TaWNb2 (F-43m)

TaWNb2 was modelled from TaWMo2 (F-43m; itself made from W by substitution) by replacing Mo by Nb.

Structure relaxed by PBEsol in a DFT program. Relaxed separately: the machine-learned potential SevenNet-l3i5.

Computing times, on virtual CPUs of a shared Intel Xeon (Granite Rapids) server
Method | k-points | One run
PBEsol | 11×11×11 | 22 s on 1 CPU
r2SCAN | 11×11×11 | 19 s on 1 CPU
SevenNet-l3i5 | n/a | under 1 s on 1 CPU
One run is the wall time to compute the 4-atom cell from scratch, at fixed geometry with those k-points, plus any analysis of its bands, orbitals and charges, which differs between methods.

PBEsol: This metal's shear constants change too much with the k-mesh or smearing to give. The plasma energy is the unscreened one, from the bands' slopes on the Fermi surface, which was sampled on a fine grid of its own, and not on the k-mesh. It is not the plasmon's energy, which is shifted by transitions between bands. Among metals that have been measured, Drude fits to optical data mostly come within 10% of such values for simple and noble metals. They are up to about 40% lower for transition metals and their compounds, and lower still for strongly correlated ones. Spin-orbit coupling can matter with Ta and W: in tests on metals with 5d elements, it lowered the plasma energy by 5% typically and 17% at most. The resistivity is only the part that phonons cause in a perfect, ordered crystal, by the Boltzmann equation with harmonic phonons and no thermal expansion. In tests, half of 39 compounds measured 1.2 to 2 times PBEsol's, in part from their defects. A third measured more, carbides often several times as much, and a few somewhat less. Spin-orbit coupling is left out, and can matter with Ta or W: in tests with Ta, W, Re, Ir and Pt, leaving it out put the resistivity 4 to 36% low.

The crystal is cubic (F-43m). Its primitive cell in extended XYZ format, in Å:
4
Lattice="0 3.2374 3.2374 3.2374 0 3.2374 3.2374 3.2374 0" pbc="T T T"
Nb 0 0 0
Nb 4.856 4.856 4.856
Ta 3.237 3.237 3.237
W 1.619 1.619 1.619

Property | PBEsol | SevenNet-l3i5
Formation energy (eV/atom) | −0.043 | −0.084
Volume per atom (Å³) | 16.96 | 17.74
Resistivity from phonons at 300 K (mean over directions), in μΩ cm | 9.42 | n/a
Drude plasma energy (mean over directions), in eV | 8.63 | n/a

It has no band gap in PBEsol, and the states at the Fermi level are mainly Nb d, Ta d and W d.

At 0 K, PBEsol finds no imaginary vibration in a supercell of 108 atoms, though SevenNet-l3i5 finds almost no stiffness against one strain.